Relaxed structures: In5AlN6

In In5AlN6, every N atom was replaced by P, As or Sb. Each began in the structure of In5AlN6, and the atoms and the lattice relaxed within its symmetry.

In5AlN6 (P3m1), relaxed in r2SCAN (our DFT code):
{"group": "P3m1", "cell": {"a": 3.47, "c": 16.935}, "sites": [["Al", "1b", "1/3", "2/3", 0.3364], ["In", "1b", "1/3", "2/3", 0.0054], ["In", "1b", "1/3", "2/3", 0.6619], ["In", "1c", "2/3", "1/3", 0.1774], ["In", "1c", "2/3", "1/3", 0.4902], ["In", "1c", "2/3", "1/3", 0.8337], ["N", "1b", "1/3", "2/3", 0.133], ["N", "1b", "1/3", "2/3", 0.4465], ["N", "1b", "1/3", "2/3", 0.7895], ["N", "1c", "2/3", "1/3", 0.3068], ["N", "1c", "2/3", "1/3", 0.6178], ["N", "1c", "2/3", "1/3", 0.9613]]}

In5AlN6 (P3m1), relaxed in LDA (VASP):
{"group": "P3m1", "cell": {"a": 3.435, "c": 16.78}, "sites": [["Al", "1b", "1/3", "2/3", 0.3359], ["In", "1b", "1/3", "2/3", 0.0054], ["In", "1b", "1/3", "2/3", 0.6622], ["In", "1c", "2/3", "1/3", 0.1772], ["In", "1c", "2/3", "1/3", 0.4907], ["In", "1c", "2/3", "1/3", 0.8338], ["N", "1b", "1/3", "2/3", 0.1327], ["N", "1b", "1/3", "2/3", 0.4468], ["N", "1b", "1/3", "2/3", 0.7896], ["N", "1c", "2/3", "1/3", 0.3064], ["N", "1c", "2/3", "1/3", 0.618], ["N", "1c", "2/3", "1/3", 0.9612]]}

In5AlN6 (P3m1), relaxed in r2SCAN+rVV10 (our DFT code):
{"group": "P3m1", "cell": {"a": 3.461, "c": 16.899}, "sites": [["Al", "1b", "1/3", "2/3", 0.3363], ["In", "1b", "1/3", "2/3", 0.0054], ["In", "1b", "1/3", "2/3", 0.662], ["In", "1c", "2/3", "1/3", 0.1774], ["In", "1c", "2/3", "1/3", 0.4903], ["In", "1c", "2/3", "1/3", 0.8337], ["N", "1b", "1/3", "2/3", 0.1329], ["N", "1b", "1/3", "2/3", 0.4465], ["N", "1b", "1/3", "2/3", 0.7895], ["N", "1c", "2/3", "1/3", 0.3068], ["N", "1c", "2/3", "1/3", 0.6178], ["N", "1c", "2/3", "1/3", 0.9612]]}

In5AlN6 (P3m1), relaxed in HSE06 (our DFT code):
{"group": "P3m1", "cell": {"a": 3.464, "c": 16.862}, "sites": [["Al", "1b", "1/3", "2/3", 0.3365], ["In", "1b", "1/3", "2/3", 0.0052], ["In", "1b", "1/3", "2/3", 0.6618], ["In", "1c", "2/3", "1/3", 0.1772], ["In", "1c", "2/3", "1/3", 0.4901], ["In", "1c", "2/3", "1/3", 0.8335], ["N", "1b", "1/3", "2/3", 0.1331], ["N", "1b", "1/3", "2/3", 0.447], ["N", "1b", "1/3", "2/3", 0.7897], ["N", "1c", "2/3", "1/3", 0.3065], ["N", "1c", "2/3", "1/3", 0.618], ["N", "1c", "2/3", "1/3", 0.9614]]}

In5AlP6 (P3m1), relaxed in r2SCAN (our DFT code):
{"group": "P3m1", "cell": {"a": 4.116, "c": 20.323}, "sites": [["Al", "1b", "1/3", "2/3", 0.3344], ["In", "1b", "1/3", "2/3", 0.004], ["In", "1b", "1/3", "2/3", 0.6648], ["In", "1c", "2/3", "1/3", 0.1739], ["In", "1c", "2/3", "1/3", 0.4953], ["In", "1c", "2/3", "1/3", 0.8344], ["P", "1b", "1/3", "2/3", 0.1298], ["P", "1b", "1/3", "2/3", 0.4512], ["P", "1b", "1/3", "2/3", 0.7906], ["P", "1c", "2/3", "1/3", 0.3005], ["P", "1c", "2/3", "1/3", 0.621], ["P", "1c", "2/3", "1/3", 0.9602]]}

In5AlP6 (P3m1), relaxed in PBEsol (our DFT code):
{"group": "P3m1", "cell": {"a": 4.098, "c": 20.22}, "sites": [["Al", "1b", "1/3", "2/3", 0.334], ["In", "1b", "1/3", "2/3", 0.004], ["In", "1b", "1/3", "2/3", 0.6648], ["In", "1c", "2/3", "1/3", 0.1739], ["In", "1c", "2/3", "1/3", 0.4953], ["In", "1c", "2/3", "1/3", 0.8344], ["P", "1b", "1/3", "2/3", 0.1299], ["P", "1b", "1/3", "2/3", 0.4513], ["P", "1b", "1/3", "2/3", 0.7906], ["P", "1c", "2/3", "1/3", 0.3005], ["P", "1c", "2/3", "1/3", 0.6211], ["P", "1c", "2/3", "1/3", 0.9603]]}

In5AlP6 (P3m1), relaxed in LDA (VASP):
{"group": "P3m1", "cell": {"a": 4.068, "c": 20.078}, "sites": [["Al", "1b", "1/3", "2/3", 0.3339], ["In", "1b", "1/3", "2/3", 0.004], ["In", "1b", "1/3", "2/3", 0.6649], ["In", "1c", "2/3", "1/3", 0.1737], ["In", "1c", "2/3", "1/3", 0.4955], ["In", "1c", "2/3", "1/3", 0.8344], ["P", "1b", "1/3", "2/3", 0.1297], ["P", "1b", "1/3", "2/3", 0.4515], ["P", "1b", "1/3", "2/3", 0.7907], ["P", "1c", "2/3", "1/3", 0.3002], ["P", "1c", "2/3", "1/3", 0.6212], ["P", "1c", "2/3", "1/3", 0.9602]]}

In5AlP6 (P3m1), relaxed in r2SCAN+rVV10 (our DFT code):
{"group": "P3m1", "cell": {"a": 4.101, "c": 20.266}, "sites": [["Al", "1b", "1/3", "2/3", 0.3343], ["In", "1b", "1/3", "2/3", 0.004], ["In", "1b", "1/3", "2/3", 0.6649], ["In", "1c", "2/3", "1/3", 0.1739], ["In", "1c", "2/3", "1/3", 0.4954], ["In", "1c", "2/3", "1/3", 0.8344], ["P", "1b", "1/3", "2/3", 0.1297], ["P", "1b", "1/3", "2/3", 0.4512], ["P", "1b", "1/3", "2/3", 0.7906], ["P", "1c", "2/3", "1/3", 0.3004], ["P", "1c", "2/3", "1/3", 0.621], ["P", "1c", "2/3", "1/3", 0.9602]]}

In5AlP6 (P3m1), relaxed in HSE06 (our DFT code):
{"group": "P3m1", "cell": {"a": 4.115, "c": 20.283}, "sites": [["Al", "1b", "1/3", "2/3", 0.3343], ["In", "1b", "1/3", "2/3", 0.0039], ["In", "1b", "1/3", "2/3", 0.6647], ["In", "1c", "2/3", "1/3", 0.1738], ["In", "1c", "2/3", "1/3", 0.4951], ["In", "1c", "2/3", "1/3", 0.8343], ["P", "1b", "1/3", "2/3", 0.1299], ["P", "1b", "1/3", "2/3", 0.4514], ["P", "1b", "1/3", "2/3", 0.7907], ["P", "1c", "2/3", "1/3", 0.3004], ["P", "1c", "2/3", "1/3", 0.6211], ["P", "1c", "2/3", "1/3", 0.9603]]}

In5AlAs6 (P3m1), relaxed in r2SCAN (our DFT code):
{"group": "P3m1", "cell": {"a": 4.257, "c": 21.034}, "sites": [["Al", "1b", "1/3", "2/3", 0.3343], ["As", "1b", "1/3", "2/3", 0.1297], ["As", "1b", "1/3", "2/3", 0.4515], ["As", "1b", "1/3", "2/3", 0.7906], ["As", "1c", "2/3", "1/3", 0.3002], ["As", "1c", "2/3", "1/3", 0.6212], ["As", "1c", "2/3", "1/3", 0.9602], ["In", "1b", "1/3", "2/3", 0.0039], ["In", "1b", "1/3", "2/3", 0.6649], ["In", "1c", "2/3", "1/3", 0.1737], ["In", "1c", "2/3", "1/3", 0.4955], ["In", "1c", "2/3", "1/3", 0.8344]]}

In5AlAs6 (P3m1), relaxed in PBEsol (our DFT code):
{"group": "P3m1", "cell": {"a": 4.244, "c": 20.98}, "sites": [["Al", "1b", "1/3", "2/3", 0.3339], ["As", "1b", "1/3", "2/3", 0.1297], ["As", "1b", "1/3", "2/3", 0.4515], ["As", "1b", "1/3", "2/3", 0.7906], ["As", "1c", "2/3", "1/3", 0.3001], ["As", "1c", "2/3", "1/3", 0.6211], ["As", "1c", "2/3", "1/3", 0.9602], ["In", "1b", "1/3", "2/3", 0.0041], ["In", "1b", "1/3", "2/3", 0.6649], ["In", "1c", "2/3", "1/3", 0.1738], ["In", "1c", "2/3", "1/3", 0.4955], ["In", "1c", "2/3", "1/3", 0.8345]]}

In5AlAs6 (P3m1), relaxed in r2SCAN+rVV10 (our DFT code):
{"group": "P3m1", "cell": {"a": 4.238, "c": 20.959}, "sites": [["Al", "1b", "1/3", "2/3", 0.3341], ["As", "1b", "1/3", "2/3", 0.1296], ["As", "1b", "1/3", "2/3", 0.4514], ["As", "1b", "1/3", "2/3", 0.7906], ["As", "1c", "2/3", "1/3", 0.3001], ["As", "1c", "2/3", "1/3", 0.6212], ["As", "1c", "2/3", "1/3", 0.9601], ["In", "1b", "1/3", "2/3", 0.004], ["In", "1b", "1/3", "2/3", 0.665], ["In", "1c", "2/3", "1/3", 0.1737], ["In", "1c", "2/3", "1/3", 0.4957], ["In", "1c", "2/3", "1/3", 0.8345]]}

In5AlAs6 (P3m1), relaxed in HSE06 (our DFT code):
{"group": "P3m1", "cell": {"a": 4.26, "c": 21.012}, "sites": [["Al", "1b", "1/3", "2/3", 0.3342], ["As", "1b", "1/3", "2/3", 0.1297], ["As", "1b", "1/3", "2/3", 0.4517], ["As", "1b", "1/3", "2/3", 0.7908], ["As", "1c", "2/3", "1/3", 0.3], ["As", "1c", "2/3", "1/3", 0.6213], ["As", "1c", "2/3", "1/3", 0.9603], ["In", "1b", "1/3", "2/3", 0.0038], ["In", "1b", "1/3", "2/3", 0.6649], ["In", "1c", "2/3", "1/3", 0.1735], ["In", "1c", "2/3", "1/3", 0.4955], ["In", "1c", "2/3", "1/3", 0.8343]]}

In5AlSb6 (P3m1), relaxed in r2SCAN (our DFT code):
{"group": "P3m1", "cell": {"a": 4.577, "c": 22.625}, "sites": [["Al", "1b", "1/3", "2/3", 0.3341], ["In", "1b", "1/3", "2/3", 0.0034], ["In", "1b", "1/3", "2/3", 0.6655], ["In", "1c", "2/3", "1/3", 0.1726], ["In", "1c", "2/3", "1/3", 0.4966], ["In", "1c", "2/3", "1/3", 0.8344], ["Sb", "1b", "1/3", "2/3", 0.1289], ["Sb", "1b", "1/3", "2/3", 0.4527], ["Sb", "1b", "1/3", "2/3", 0.791], ["Sb", "1c", "2/3", "1/3", 0.2987], ["Sb", "1c", "2/3", "1/3", 0.622], ["Sb", "1c", "2/3", "1/3", 0.96]]}

In5AlSb6 (P3m1), relaxed in PBEsol (our DFT code):
{"group": "P3m1", "cell": {"a": 4.555, "c": 22.518}, "sites": [["Al", "1b", "1/3", "2/3", 0.3338], ["In", "1b", "1/3", "2/3", 0.0036], ["In", "1b", "1/3", "2/3", 0.6654], ["In", "1c", "2/3", "1/3", 0.1728], ["In", "1c", "2/3", "1/3", 0.4966], ["In", "1c", "2/3", "1/3", 0.8345], ["Sb", "1b", "1/3", "2/3", 0.129], ["Sb", "1b", "1/3", "2/3", 0.4527], ["Sb", "1b", "1/3", "2/3", 0.7909], ["Sb", "1c", "2/3", "1/3", 0.2987], ["Sb", "1c", "2/3", "1/3", 0.622], ["Sb", "1c", "2/3", "1/3", 0.96]]}

In5AlSb6 (P3m1), relaxed in r2SCAN+rVV10 (our DFT code):
{"group": "P3m1", "cell": {"a": 4.553, "c": 22.522}, "sites": [["Al", "1b", "1/3", "2/3", 0.3339], ["In", "1b", "1/3", "2/3", 0.0035], ["In", "1b", "1/3", "2/3", 0.6656], ["In", "1c", "2/3", "1/3", 0.1726], ["In", "1c", "2/3", "1/3", 0.4968], ["In", "1c", "2/3", "1/3", 0.8345], ["Sb", "1b", "1/3", "2/3", 0.1288], ["Sb", "1b", "1/3", "2/3", 0.4528], ["Sb", "1b", "1/3", "2/3", 0.7909], ["Sb", "1c", "2/3", "1/3", 0.2986], ["Sb", "1c", "2/3", "1/3", 0.6221], ["Sb", "1c", "2/3", "1/3", 0.9599]]}

In5AlSb6 (P3m1), relaxed in HSE06 (our DFT code):
{"group": "P3m1", "cell": {"a": 4.572, "c": 22.583}, "sites": [["Al", "1b", "1/3", "2/3", 0.334], ["In", "1b", "1/3", "2/3", 0.0034], ["In", "1b", "1/3", "2/3", 0.6654], ["In", "1c", "2/3", "1/3", 0.1725], ["In", "1c", "2/3", "1/3", 0.4966], ["In", "1c", "2/3", "1/3", 0.8344], ["Sb", "1b", "1/3", "2/3", 0.129], ["Sb", "1b", "1/3", "2/3", 0.4529], ["Sb", "1b", "1/3", "2/3", 0.7911], ["Sb", "1c", "2/3", "1/3", 0.2986], ["Sb", "1c", "2/3", "1/3", 0.6221], ["Sb", "1c", "2/3", "1/3", 0.96]]}
